Relaxed structures: In2S3

Biaxial strain was applied to In2S3 in the (001) plane. Positive strain is tensile. The atoms and the rest of the lattice relaxed, so that the only stress is the imposed one.

In2S3 (I41/amd), relaxed in LDA (VASP):
{"group": "I4_1/amd", "origin": 2, "cell": {"a": 7.567, "c": 32.208}, "sites": [["In", "8c", 0, 0, 0], ["In", "8e", 0, 0.25, 0.2046], ["In", "16h", 0, 0.0193, 0.6675], ["S", "16h", 0, 0.0072, 0.7489], ["S", "16h", 0, 0.008, 0.0784], ["S", "16h", 0, 0.0231, 0.413]]}

In2S3 (I41/amd), -0.5% biaxial strain in the (001) plane, relaxed in LDA (VASP):
{"group": "I4_1/amd", "origin": 2, "cell": {"a": 7.529, "c": 32.428}, "sites": [["In", "8c", 0, 0, 0], ["In", "8e", 0, 0.25, 0.2045], ["In", "16h", 0, 0.0191, 0.6676], ["S", "16h", 0, 0.006, 0.7487], ["S", "16h", 0, 0.0066, 0.0781], ["S", "16h", 0, 0.0222, 0.4126]]}

In2S3 (I41/amd), -1% biaxial strain in the (001) plane, relaxed in LDA (VASP):
{"group": "I4_1/amd", "origin": 2, "cell": {"a": 7.491, "c": 32.642}, "sites": [["In", "8d", 0, 0, 0.5], ["In", "8e", 0, 0.25, 0.0455], ["In", "16h", 0, 0.0189, 0.1677], ["S", "16h", 0, 0.0048, 0.2484], ["S", "16h", 0, 0.0052, 0.5777], ["S", "16h", 0, 0.0212, 0.9123]]}

In2S3 (I41/amd), -1.5% biaxial strain in the (001) plane, relaxed in LDA (VASP):
{"group": "I4_1/amd", "origin": 2, "cell": {"a": 7.454, "c": 32.858}, "sites": [["In", "8c", 0, 0, 0], ["In", "8e", 0, 0.25, 0.2045], ["In", "16h", 0, 0.0186, 0.6678], ["S", "16h", 0, 0.0035, 0.7481], ["S", "16h", 0, 0.0036, 0.0773], ["S", "16h", 0, 0.0202, 0.4119]]}

In2S3 (I41/amd), -1.5% biaxial strain in the (001) plane, other dimensions held, relaxed in LDA (VASP):
{"group": "I4_1/amd", "origin": 2, "cell": {"a": 7.454, "c": 32.208}, "sites": [["In", "8c", 0, 0, 0], ["In", "8e", 0, 0.25, 0.2046], ["In", "16h", 0, 0.0209, 0.6671], ["S", "16h", 0, 0.002, 0.0787], ["S", "16h", 0, 0.0055, 0.7482], ["S", "16h", 0, 0.0226, 0.4129]]}
